Crystal record: Pb3Si3WO12 (R3)

Pb3Si3WO12 was derived from Pb3Ge3WO12 (R3; itself made from In6WO12 by substitution) by replacing Ge by Si.

How was it computed?
VASP relaxed the cell in PBEsol, with PBE PAW potentials (O, Si, W_sv, Pb_d), a 520 eV cutoff, Gaussian smearing of 0.02 eV. A copy was also relaxed with the machine-learned potential CHGNet 0.3.0.

Computing times, on virtual CPUs of a shared server
Method | k-points | One run
PBEsol (VASP) | 4×4×4 | 3.3 min on 4 CPUs
CHGNet 0.3.0 | n/a | under 1 s on 1 CPU
One run is the wall time to compute the 19-atom cell from scratch, at fixed geometry with those k-points, plus any analysis of its bands, orbitals and charges, which differs between methods.

Spin-orbit coupling is left out of the properties listed below, though the crystal holds Pb and W.

Where are the atoms?
The crystal is trigonal, R3 (No. 146, hexagonal axes), with a = 11.316 Å, c = 8.425 Å. Its sites are O 9b (0.0456, 0.4119, 0.057), 9b (0.1409, 0.1283, 0.370), 9b (0.0052, 0.1441, 0.115), 9b (0.6295, 0.1774, 0.184); Si 9b (0.0138, 0.1508, 0.309); W 3a (0, 0, 0.953); Pb 9b (0.0248, 0.4840, 0.315). Si has 4 O at 1.61 to 1.67 Å; Pb has 4 O at 2.36 to 2.48 Å; W has 6 O at 1.81 to 2.10 Å.

What is known of its stability?
At 0 K, local-orbital PBEsol in the program CP2K finds no imaginary vibration at the zone centre.

What does the calculation predict?
Property | PBEsol | CHGNet 0.3.0
Band gap (eV) | 3.74 | n/a
Formation energy (eV/atom) | −2.207 | n/a
Volume per atom (Å³) | 16.39 | 17.15
Bulk modulus (GPa) | n/a | 44
Harmonic-mean electron mass (m_e) | 3.485 | n/a
Highest TO phonon at Γ (cm⁻¹) | n/a | 907

In PBEsol the gap is nearly direct; the valence edge is mainly O p; the conduction edge is mainly W d.